Relaxed structures: La2Ti2SiO9

In La2Ti2SiO9, one Ti atom in 4 (site 1 of 2) was replaced by Mn, Cd or Sn. All runs used one cell of 28 atoms, in which the atoms and the lattice relaxed.

Mn substituting for Ti (site 1 of 2) in La2Ti2SiO9 (C2/m), 1 in 4, spin-polarized, relaxed in r2SCAN:
28
Lattice="0 5.6804 0 2.7458 0 -7.1692 -8.4737 -2.8402 -0.0034" pbc="T T T"
O -3.843 -1.401 -7.085
O -3.774 1.393 -7.083
Si -0.024 2.822 -7.025
O -1.812 -0.1 -6.212
O -5.778 -0.016 -5.867
O -5.79 2.898 -5.907
O -0.507 2.797 -5.49
La 0.117 0.012 -4.995
La -2.981 2.875 -5.002
Ti -5.582 -0.004 -3.993
O -4.327 -1.356 -3.708
O -4.345 1.372 -3.724
O 1.373 1.578 -3.585
O 1.373 4.112 -3.585
O -1.401 1.484 -3.464
O -1.382 4.213 -3.448
Ti -0.146 2.836 -3.179
La -2.747 0.035 -2.171
La -5.845 2.852 -2.178
O -5.221 -0.043 -1.682
O 0.063 0.058 -1.265
O 0.05 2.824 -1.305
O -3.916 2.741 -0.961
Si -5.703 -0.018 -0.147
O -1.885 1.439 -0.087
O -1.954 4.233 -0.089
Mn 0 1.43 0
Ti 0 4.376 0

Mn substituting for Ti (site 1 of 2) in La2Ti2SiO9 (C2/m), 1 in 4, spin-polarized, relaxed in PBEsol:
28
Lattice="0 5.6468 0 2.7305 0 -7.1173 -8.4358 -2.8234 -0.0069" pbc="T T T"
O -3.826 -1.412 -7.026
O -3.754 1.401 -7.022
Si -0.027 2.804 -6.974
O -1.785 -0.113 -6.172
O -5.777 2.881 -5.851
O -5.76 -0.021 -5.827
O -0.496 2.775 -5.426
La 0.119 0.018 -4.957
La -2.962 2.863 -4.961
Ti -5.557 0 -3.957
O -4.3 -1.352 -3.678
O -4.319 1.376 -3.693
O 1.365 1.566 -3.559
O 1.365 4.099 -3.559
O -1.406 1.472 -3.446
O -1.387 4.199 -3.431
Ti -0.149 2.823 -3.167
La -2.743 0.04 -2.164
La -5.824 2.841 -2.167
O -5.21 -0.048 -1.698
O 0.071 0.058 -1.273
O 0.055 2.802 -1.297
O -3.92 2.71 -0.952
Si -5.678 -0.019 -0.151
O -1.88 1.411 -0.098
O -1.951 4.225 -0.102
Mn 0 1.417 0
Ti 0 4.357 0

Mn substituting for Ti (site 1 of 2) in La2Ti2SiO9 (C2/m), 1 in 4, spin-polarized, relaxed in HSE06:
28
Lattice="0 5.6719 0 2.7455 0 -7.1838 -8.4395 -2.836 0.0093" pbc="T T T"
O -3.819 -1.402 -7.091
O -3.748 1.391 -7.09
Si -0.017 2.815 -7.046
O -1.811 -0.104 -6.186
O -5.741 -0.014 -5.87
O -5.758 2.893 -5.923
O -0.52 2.783 -5.52
La 0.121 0.018 -5.003
La -2.963 2.875 -4.991
Ti -5.556 -0.001 -4.001
O -4.312 -1.344 -3.706
O -4.33 1.365 -3.719
O 1.373 1.585 -3.592
O 1.373 4.104 -3.592
O -1.382 1.491 -3.468
O -1.365 4.201 -3.456
Ti -0.138 2.835 -3.173
La -2.731 0.039 -2.183
La -5.816 2.854 -2.172
O -5.174 -0.053 -1.655
O 0.064 0.057 -1.252
O 0.047 2.822 -1.304
O -3.883 2.732 -0.988
Si -5.677 -0.02 -0.128
O -1.875 1.434 -0.083
O -1.946 4.227 -0.084
Mn 0 1.426 0
Ti 0 4.367 0

Cd substituting for Ti (site 1 of 2) in La2Ti2SiO9 (C2/m), 1 in 4, spin-polarized, relaxed in r2SCAN:
28
Lattice="0 5.8437 0 2.7965 0 -7.1904 -8.5466 -2.9219 0.0286" pbc="T T T"
O -3.787 1.376 -7.075
O -3.614 -1.447 -7.048
Si -0.063 2.937 -7.022
O -1.708 0.078 -6.26
O -5.817 2.774 -5.778
O -5.803 0.125 -5.725
O -0.513 2.961 -5.475
La 0.158 -0.017 -4.986
La -3.031 2.883 -4.965
Ti -5.605 -0.004 -3.886
O -4.366 -1.402 -3.692
O -4.336 1.394 -3.658
O 1.398 1.64 -3.595
O 1.398 4.22 -3.595
O -1.384 1.52 -3.469
O -1.414 4.316 -3.504
Ti -0.145 2.917 -3.275
La -2.72 -0.039 -2.197
La -5.908 2.905 -2.175
O -5.237 0.039 -1.687
O 0.067 -0.148 -1.384
O 0.053 3.047 -1.436
O -4.042 3 -0.902
Si -5.687 0.015 -0.139
O -2.136 1.475 -0.113
O -1.963 4.297 -0.086
Cd 0 1.47 0
Ti 0 4.416 0

Cd substituting for Ti (site 1 of 2) in La2Ti2SiO9 (C2/m), 1 in 4, spin-polarized, relaxed in PBEsol:
28
Lattice="0 5.7985 0 2.7852 0 -7.1304 -8.5241 -2.8993 0.0237" pbc="T T T"
O -3.584 -1.454 -6.971
O -3.782 1.389 -7.01
Si -0.07 2.916 -6.977
O -1.688 0.129 -6.199
O -5.797 0.121 -5.686
O -5.819 2.757 -5.711
O -0.508 2.96 -5.415
La 0.167 -0.038 -4.954
La -3.02 2.845 -4.928
Ti -5.589 -0.023 -3.846
O -4.352 -1.411 -3.657
O -4.317 1.376 -3.629
O 1.393 1.605 -3.565
O 1.393 4.174 -3.565
O -1.387 1.488 -3.45
O -1.422 4.275 -3.477
Ti -0.15 2.877 -3.261
La -2.719 -0.055 -2.179
La -5.906 2.861 -2.153
O -5.231 0.061 -1.691
O 0.08 -0.142 -1.396
O 0.058 3.02 -1.421
O -4.051 3.029 -0.907
Si -5.669 0.016 -0.13
O -2.155 1.445 -0.136
O -1.957 4.289 -0.096
Cd 0 1.455 0
Ti 0 4.421 0

Cd substituting for Ti (site 1 of 2) in La2Ti2SiO9 (C2/m), 1 in 4, spin-polarized, relaxed in HSE06:
28
Lattice="0 5.8457 0 2.8043 0 -7.2059 -8.5196 -2.9229 0.0484" pbc="T T T"
O -3.616 -1.476 -7.07
O -3.757 1.346 -7.078
Si -0.049 2.91 -7.031
O -1.694 0.011 -6.256
O -5.774 2.771 -5.792
O -5.761 0.166 -5.705
O -0.505 2.906 -5.486
La 0.148 0.032 -4.991
La -3.005 2.917 -4.95
Ti -5.582 0.037 -3.857
O -4.342 -1.364 -3.702
O -4.322 1.419 -3.627
O 1.402 1.679 -3.603
O 1.402 4.256 -3.603
O -1.373 1.559 -3.455
O -1.394 4.342 -3.53
Ti -0.134 2.96 -3.3
La -2.71 -0.006 -2.208
La -5.864 2.955 -2.166
O -5.211 -0.017 -1.672
O 0.045 3.089 -1.452
O 0.058 -0.152 -1.365
O -4.021 2.934 -0.902
Si -5.667 -0.013 -0.126
O -2.1 1.447 -0.088
O -1.958 4.269 -0.079
Cd 0 1.477 0
Ti 0 4.311 0

Sn substituting for Ti (site 1 of 2) in La2Ti2SiO9 (C2/m), 1 in 4, relaxed in r2SCAN:
28
Lattice="0 5.8391 0 2.7765 0 -7.1557 -8.525 -2.9196 0.0132" pbc="T T T"
O -3.796 1.392 -7.053
O -3.713 -1.409 -7.033
Si -0.067 2.937 -7.002
O -1.723 0.076 -6.232
O -5.799 0.057 -5.771
O -5.836 2.863 -5.807
O -0.512 2.951 -5.454
La 0.124 -0.04 -4.944
La -3.002 2.865 -4.95
Ti -5.604 -0.016 -3.899
O -4.359 -1.413 -3.696
O -4.333 1.367 -3.677
O 1.388 1.622 -3.578
O 1.388 4.183 -3.578
O -1.415 4.287 -3.465
O -1.389 1.507 -3.447
Ti -0.144 2.904 -3.243
La -2.747 -0.054 -2.193
La -5.873 2.88 -2.198
O -5.237 0.031 -1.689
O 0.05 2.976 -1.372
O 0.088 -0.057 -1.336
O -4.025 2.995 -0.91
Si -5.681 0.018 -0.14
O -2.036 1.511 -0.109
O -1.953 4.312 -0.09
Sn 0 1.483 0
Ti 0 4.485 0

Sn substituting for Ti (site 1 of 2) in La2Ti2SiO9 (C2/m), 1 in 4, relaxed in PBEsol:
28
Lattice="0 5.8146 0 2.7618 0 -7.1154 -8.4851 -2.9073 0.011" pbc="T T T"
O -3.684 -1.419 -6.979
O -3.775 1.405 -7.001
Si -0.072 2.928 -6.967
O -1.695 0.086 -6.195
O -5.823 2.846 -5.755
O -5.78 0.067 -5.735
O -0.506 2.949 -5.407
La 0.127 -0.05 -4.911
La -2.984 2.849 -4.913
Ti -5.578 -0.022 -3.869
O -4.334 -1.418 -3.67
O -4.304 1.362 -3.654
O 1.381 1.605 -3.558
O 1.381 4.166 -3.558
O -1.419 4.27 -3.451
O -1.39 1.489 -3.435
Ti -0.145 2.885 -3.236
La -2.739 -0.059 -2.192
La -5.85 2.857 -2.194
O -5.217 0.041 -1.697
O 0.056 2.975 -1.369
O 0.1 -0.061 -1.349
O -4.028 2.993 -0.91
Si -5.651 0.021 -0.138
O -2.04 1.488 -0.125
O -1.948 4.312 -0.103
Sn 0 1.475 0
Ti 0 4.474 0

Sn substituting for Ti (site 1 of 2) in La2Ti2SiO9 (C2/m), 1 in 4, relaxed in HSE06:
28
Lattice="0 5.8327 0 2.7768 0 -7.1629 -8.4946 -2.9163 0.0254" pbc="T T T"
O -3.688 -1.406 -7.032
O -3.774 1.39 -7.048
Si -0.061 2.935 -7.01
O -1.711 0.077 -6.218
O -5.765 0.055 -5.765
O -5.811 2.856 -5.815
O -0.516 2.955 -5.466
La 0.133 -0.043 -4.949
La -2.986 2.863 -4.935
Ti -5.58 -0.016 -3.897
O -4.343 -1.404 -3.686
O -4.318 1.358 -3.669
O 1.388 1.623 -3.581
O 1.388 4.171 -3.581
O -1.375 1.513 -3.451
O -1.4 4.275 -3.468
Ti -0.138 2.9 -3.241
La -2.732 -0.053 -2.203
La -5.851 2.873 -2.188
O -5.202 0.038 -1.672
O 0.048 2.971 -1.372
O 0.093 -0.06 -1.322
O -4.007 2.993 -0.92
Si -5.656 0.019 -0.128
O -2.03 1.51 -0.106
O -1.944 4.306 -0.09
Sn 0 1.483 0
Ti 0 4.478 0
